Ti2Fe3Al (P4/mmm)

Ti2Fe3Al was modelled from V2Fe3Al (P4/mmm) by replacing V by Ti.

How was it computed?
PBEsol: plane-wave DFT (VASP), gave the structure
PET-OMat-S: machine-learned potential, relaxed for itself
MGGAC: meta-GGA DFT (VASP), at the PBEsol geometry

Computing times, on virtual CPUs of a shared Intel Xeon server
Method | k-points | One run
PBEsol (VASP) | 14×14×5 | not given
r2SCAN (Quantum ESPRESSO) | 14×14×5 | 12 min on 4 CPUs
MGGAC (VASP) | 14×14×5 | not given
PET-OMat-S | n/a | under 1 s on 1 CPU
PBEsol+DMFT (w2dynamics) | 18×18×6 | not given
One run is the wall time to compute the 6-atom cell from scratch, at fixed geometry with those k-points, plus any analysis of its bands, orbitals and charges, which differs between methods. DMFT's k-points and times are for primitive cells, which can have fewer atoms, and one run covers its bands and all the iterations of its loop.

The properties listed below are for a state with no moment on Fe. MGGAC is a meta-GGA whose exchange comes from a model hole and depends on the kinetic energy density alone. The density of states is a broadened average over interpolated bands, and can be 20% or more from the value at the Fermi level itself. A review of the runs doubts the density of states, as the average over energy may be far from the value at the Fermi level itself, and can even change the other way.

Where are the atoms?
data_Ti2Fe3Al
_symmetry_space_group_name_H-M 'P4/mmm'
_symmetry_Int_Tables_number 123
_cell_length_a 2.899
_cell_length_b 2.899
_cell_length_c 8.615
_cell_angle_alpha 90
_cell_angle_beta 90
_cell_angle_gamma 90
loop_
_atom_site_label
_atom_site_fract_x
_atom_site_fract_y
_atom_site_fract_z
Al1 0 0 0.5
Ti1 0 0 0.1719
Fe1 0.5 0.5 0
Fe2 0.5 0.5 0.3334

What is known of its stability?
At 0 K, PBEsol finds no imaginary vibration at the zone centre.

What does the calculation predict?
Property | PBEsol | PET-OMat-S | MGGAC
Formation energy (eV/atom) | −0.467 | −0.420 | n/a
Volume per atom (Å³) | 12.07 | 12.53 | n/a
Bulk modulus (GPa) | n/a | 170 | n/a
Density of states at E_F (states/eV per atom) | 0.93 | n/a | 0.56
Highest phonon at Γ (cm⁻¹) | 381 | 364 | n/a

It has no band gap in PBEsol, and the states at the Fermi level are mainly Fe d. Dynamical mean-field theory (PBEsol+DMFT in w2dynamics; U = 6.6 eV and J = 0.82 eV on Fe d; U = 3.7 eV and J = 0.57 eV on Ti d) describes the paramagnet at 600 K. Such results depend on U and J. The paramagnet is a Fermi liquid. It has a mass enhancement of 1.4 and no large unscreened d moment.